Relaxed structures: SnGe2Si7

One point defect at a time was put into SnGe2Si7: Si vacancy (site 7 of 7); Ge vacancy (next to 4 Si); F interstitial. The perfect cell has 30 atoms. Its lattice was held, and the atoms relaxed.

SnGe2Si7 (Cm), relaxed in PBE (Quantum ESPRESSO):
{"group": "Cm", "cell": {"a": 6.905, "b": 3.987, "c": 16.464, "beta": 98.04}, "sites": [["Ge", "2a", 0.2011, 0.5, 0.1042], ["Ge", "2a", 0.454, 0.5, 0.8616], ["Si", "2a", 0.0446, 0.5, 0.6345], ["Si", "2a", 0.0998, 0, 0.2989], ["Si", "2a", 0.1483, 0, 0.4444], ["Si", "2a", 0.2512, 0.5, 0.2532], ["Si", "2a", 0.3036, 0, 0.9103], ["Si", "2a", 0.3515, 0, 0.055], ["Si", "2a", 0.4968, 0, 0.4902], ["Sn", "2a", 0.3991, 0.5, 0.6977]]}

A neutral Si vacancy (site 7 of 7) in SnGe2Si7 (Cm), 30-atom cell, spin-polarized, relaxed in PBE (Quantum ESPRESSO):
29
Lattice="5.9801 -3.4526 0 -5.9801 -3.4526 0 -1.9934 1.1509 -16.3024" pbc="T T T"
Si -3.985 -4.56 -15.39
Si -2.03 -1.174 -15.39
Ge 1.767 -3.512 -14.797
Ge -6.042 -3.227 -14.797
Ge -1.862 -3.529 -14.652
Si -6.029 -3.386 -12.299
Si 1.911 -3.443 -12.299
Si -2.034 -3.429 -12.219
Si -4.044 -2.269 -11.493
Si -0.046 -2.259 -11.513
Si 3.927 -2.284 -11.513
Si -4.004 -2.292 -9.091
Si -0.015 -2.278 -9.112
Si 3.959 -2.301 -9.112
Si -0.022 -4.591 -8.352
Si -2.004 -1.137 -8.33
Si 1.977 -1.149 -8.33
Si 0.017 -4.613 -5.972
Si 1.998 -1.177 -5.951
Si -1.968 -1.142 -5.951
Sn -1.99 -3.454 -4.873
Sn 2.006 -3.49 -4.824
Sn -5.941 -3.445 -4.824
Ge -1.968 -3.467 -2.178
Ge 2.072 -3.58 -2.101
Ge -5.831 -3.457 -2.101
Si -1.914 -5.784 -1.436
Si 0.066 -2.356 -1.436
Si -3.852 -2.379 -1.021

A neutral Ge vacancy (next to 4 Si) in SnGe2Si7 (Cm), 30-atom cell, spin-polarized, relaxed in PBE (Quantum ESPRESSO):
29
Lattice="5.9801 -3.4526 0 -5.9801 -3.4526 0 -1.9934 1.1509 -16.3024" pbc="T T T"
Si -1.792 -1.214 -15.332
Si 1.772 -1.218 -15.332
Si -5.994 -1.589 -14.946
Ge -2.051 -3.557 -14.614
Ge 2.029 -3.561 -14.614
Si -5.994 -3.096 -12.536
Si -2.032 -3.252 -12.203
Si 2.004 -3.255 -12.203
Si -0.013 -2.02 -11.646
Si -1.98 -5.549 -11.498
Si -4.032 -2.1 -11.493
Si -0.014 -2.144 -9.202
Si -1.989 -5.65 -9.109
Si -4.023 -2.201 -9.101
Si -4.005 -4.514 -8.352
Si -0.016 -4.467 -8.375
Si -2.007 -1.053 -8.366
Si -0.022 -4.582 -5.991
Si -2.007 -1.16 -5.983
Si 1.974 -1.187 -5.966
Sn -2.029 -3.456 -4.863
Sn -5.989 -3.443 -4.887
Sn 1.977 -3.5 -4.836
Ge -2.034 -3.61 -2.152
Ge 0.003 -0.154 -2.167
Ge 1.975 -3.687 -2.104
Si -0.007 -2.462 -1.382
Si 3.958 -2.467 -1.378
Si -4.007 -2.569 -1.153

A neutral F interstitial in SnGe2Si7 (Cm), 30-atom cell, relaxed in PBE (Quantum ESPRESSO):
31
Lattice="5.9801 -3.4526 0 -5.9801 -3.4526 0 -1.9934 1.1509 -16.3024" pbc="T T T"
Si -3.983 -4.604 -15.389
Si 0 -4.603 -15.391
Si -1.991 -1.154 -15.389
Ge -1.993 -3.453 -14.596
Ge 1.992 -3.453 -14.606
Ge -0.001 0.001 -14.606
Si -1.994 -3.452 -12.173
Si 1.989 -3.452 -12.179
Si -5.982 -3.449 -12.179
Si -0.005 -2.293 -11.451
Si 3.977 -2.302 -11.451
Si -3.989 -2.3 -11.45
Si -3.994 -2.297 -9.082
Si -0.009 -2.293 -9.083
Si 3.975 -2.298 -9.083
Si -0.013 -4.596 -8.37
Si -2.006 -1.144 -8.336
Si 1.981 -1.144 -8.336
Si 0.015 -4.612 -6.03
Si -1.974 -1.161 -5.982
Si 2.012 -1.163 -5.982
Sn -1.982 -3.459 -4.887
Sn 1.983 -3.462 -4.89
Sn -5.977 -3.439 -4.89
F 0.011 -4.61 -3.388
Ge -1.989 -3.455 -2.207
Ge 1.998 -3.456 -2.206
Ge 0.005 -0.003 -2.206
Si -3.984 -2.303 -1.443
Si 0.001 -2.3 -1.444
Si 3.986 -2.304 -1.444
